Relaxed structures: Mg3RhPd2Ga3

In Mg3RhPd2Ga3, one Mg atom in 9 was replaced by Cu, In or Sn. All runs used one cell of 27 atoms, in which the atoms and the lattice relaxed.

Cu substituting for Mg in Mg3RhPd2Ga3 (P-62m), 1 in 9, relaxed in r2SCAN:
{"group": "Amm2", "cell": {"a": 9.312, "b": 12.637, "c": 7.236}, "sites": [["Cu", "2a", 0, 0, 0.3874], ["Ga", "2b", 0.5, 0, 0.7178], ["Ga", "4c", 0.1557, 0, 0.7126], ["Ga", "4e", 0.5, 0.1386, 0.1377], ["Ga", "8f", 0.1631, 0.1382, 0.1455], ["Mg", "4c", 0.3272, 0, 0.385], ["Mg", "4d", 0, 0.1909, 0.8116], ["Mg", "8f", 0.3319, 0.1926, 0.8062], ["Pd", "4e", 0.5, 0.166, 0.4978], ["Pd", "8f", 0.1615, 0.1673, 0.5], ["Rh", "2a", 0, 0, 0.0045], ["Rh", "4c", 0.3302, 0, 0.997]]}

Cu substituting for Mg in Mg3RhPd2Ga3 (P-62m), 1 in 9, relaxed in PBEsol:
{"group": "Amm2", "cell": {"a": 9.129, "b": 12.684, "c": 7.245}, "sites": [["Cu", "2a", 0, 0, 0.3879], ["Ga", "2b", 0.5, 0, 0.7147], ["Ga", "4c", 0.1564, 0, 0.7109], ["Ga", "4e", 0.5, 0.1397, 0.1386], ["Ga", "8f", 0.1631, 0.139, 0.1466], ["Mg", "4c", 0.3268, 0, 0.3825], ["Mg", "4d", 0, 0.1898, 0.8125], ["Mg", "8f", 0.332, 0.1914, 0.8072], ["Pd", "4e", 0.5, 0.1661, 0.4973], ["Pd", "8f", 0.1619, 0.1673, 0.4999], ["Rh", "2a", 0, 0, 0.0052], ["Rh", "4c", 0.3305, 0, 0.9966]]}

Cu substituting for Mg in Mg3RhPd2Ga3 (P-62m), 1 in 9, relaxed in HSE06:
{"group": "Amm2", "cell": {"a": 9.314, "b": 12.692, "c": 7.26}, "sites": [["Cu", "2a", 0, 0, 0.3873], ["Ga", "2b", 0.5, 0, 0.7194], ["Ga", "4c", 0.1569, 0, 0.7128], ["Ga", "4e", 0.5, 0.1379, 0.1371], ["Ga", "8f", 0.1628, 0.1365, 0.1454], ["Mg", "4c", 0.3276, 0, 0.3864], ["Mg", "4d", 0, 0.1919, 0.8104], ["Mg", "8f", 0.332, 0.193, 0.8061], ["Pd", "4e", 0.5, 0.166, 0.4979], ["Pd", "8f", 0.1629, 0.1683, 0.5007], ["Rh", "2a", 0, 0, 0.001], ["Rh", "4c", 0.3306, 0, 0.9971]]}

In substituting for Mg in Mg3RhPd2Ga3 (P-62m), 1 in 9, relaxed in r2SCAN:
{"group": "Amm2", "cell": {"a": 9.35, "b": 12.675, "c": 7.346}, "sites": [["Ga", "2b", 0.5, 0, 0.7162], ["Ga", "4c", 0.1667, 0, 0.7266], ["Ga", "4e", 0.5, 0.1405, 0.1401], ["Ga", "8f", 0.1723, 0.1421, 0.1374], ["In", "2a", 0, 0, 0.3859], ["Mg", "4c", 0.3343, 0, 0.3824], ["Mg", "4d", 0, 0.1925, 0.8093], ["Mg", "8f", 0.3346, 0.1921, 0.807], ["Pd", "4e", 0.5, 0.1664, 0.4987], ["Pd", "8f", 0.1684, 0.1665, 0.5011], ["Rh", "2a", 0, 0, 0.0044], ["Rh", "4c", 0.3353, 0, 0.9987]]}

In substituting for Mg in Mg3RhPd2Ga3 (P-62m), 1 in 9, relaxed in PBEsol:
{"group": "Amm2", "cell": {"a": 9.286, "b": 12.649, "c": 7.326}, "sites": [["Ga", "2b", 0.5, 0, 0.7161], ["Ga", "4c", 0.1665, 0, 0.726], ["Ga", "4e", 0.5, 0.1407, 0.1402], ["Ga", "8f", 0.1716, 0.1421, 0.1376], ["In", "2a", 0, 0, 0.3857], ["Mg", "4c", 0.3341, 0, 0.3821], ["Mg", "4d", 0, 0.1923, 0.8093], ["Mg", "8f", 0.3344, 0.1918, 0.8072], ["Pd", "4e", 0.5, 0.1665, 0.4988], ["Pd", "8f", 0.1683, 0.1665, 0.5009], ["Rh", "2a", 0, 0, 0.0045], ["Rh", "4c", 0.3352, 0, 0.9989]]}

In substituting for Mg in Mg3RhPd2Ga3 (P-62m), 1 in 9, relaxed in HSE06:
{"group": "Amm2", "cell": {"a": 9.308, "b": 12.741, "c": 7.377}, "sites": [["Ga", "2b", 0.5, 0, 0.7173], ["Ga", "4c", 0.1658, 0, 0.7275], ["Ga", "4e", 0.5, 0.1396, 0.1389], ["Ga", "8f", 0.1716, 0.1415, 0.1372], ["In", "2a", 0, 0, 0.3867], ["Mg", "4c", 0.334, 0, 0.3831], ["Mg", "4d", 0, 0.1931, 0.8091], ["Mg", "8f", 0.3345, 0.1926, 0.8065], ["Pd", "4e", 0.5, 0.1662, 0.4983], ["Pd", "8f", 0.1682, 0.1667, 0.5015], ["Rh", "2a", 0, 0, 0.0047], ["Rh", "4c", 0.3346, 0, 0.9982]]}

Sn substituting for Mg in Mg3RhPd2Ga3 (P-62m), 1 in 9, relaxed in r2SCAN:
{"group": "Amm2", "cell": {"a": 9.407, "b": 12.606, "c": 7.364}, "sites": [["Ga", "2b", 0.5, 0, 0.7155], ["Ga", "4c", 0.1657, 0, 0.7326], ["Ga", "4e", 0.5, 0.1405, 0.1395], ["Ga", "8f", 0.1748, 0.1434, 0.1349], ["Mg", "4c", 0.3347, 0, 0.3818], ["Mg", "4d", 0, 0.1931, 0.8107], ["Mg", "8f", 0.3343, 0.1927, 0.8064], ["Pd", "4e", 0.5, 0.1662, 0.4988], ["Pd", "8f", 0.1667, 0.1641, 0.5012], ["Rh", "2a", 0, 0, 0.0085], ["Rh", "4c", 0.3372, 0, 0.9987], ["Sn", "2a", 0, 0, 0.3817]]}

Sn substituting for Mg in Mg3RhPd2Ga3 (P-62m), 1 in 9, relaxed in PBEsol:
{"group": "Amm2", "cell": {"a": 9.342, "b": 12.588, "c": 7.342}, "sites": [["Ga", "2b", 0.5, 0, 0.7156], ["Ga", "4c", 0.1658, 0, 0.7318], ["Ga", "4e", 0.5, 0.1407, 0.1399], ["Ga", "8f", 0.174, 0.1433, 0.1352], ["Mg", "4c", 0.3348, 0, 0.3816], ["Mg", "4d", 0, 0.193, 0.8102], ["Mg", "8f", 0.3342, 0.1923, 0.8067], ["Pd", "4e", 0.5, 0.1664, 0.4988], ["Pd", "8f", 0.167, 0.1642, 0.5009], ["Rh", "2a", 0, 0, 0.0085], ["Rh", "4c", 0.3372, 0, 0.9992], ["Sn", "2a", 0, 0, 0.3822]]}

Sn substituting for Mg in Mg3RhPd2Ga3 (P-62m), 1 in 9, relaxed in HSE06:
{"group": "Amm2", "cell": {"a": 9.332, "b": 12.687, "c": 7.402}, "sites": [["Ga", "2b", 0.5, 0, 0.7159], ["Ga", "4c", 0.1648, 0, 0.733], ["Ga", "4e", 0.5, 0.1396, 0.1382], ["Ga", "8f", 0.174, 0.1431, 0.1352], ["Mg", "4c", 0.3344, 0, 0.3821], ["Mg", "4d", 0, 0.1938, 0.8105], ["Mg", "8f", 0.3343, 0.1929, 0.806], ["Pd", "4e", 0.5, 0.1663, 0.4981], ["Pd", "8f", 0.167, 0.1641, 0.5015], ["Rh", "2a", 0, 0, 0.0095], ["Rh", "4c", 0.336, 0, 0.9983], ["Sn", "2a", 0, 0, 0.3834]]}
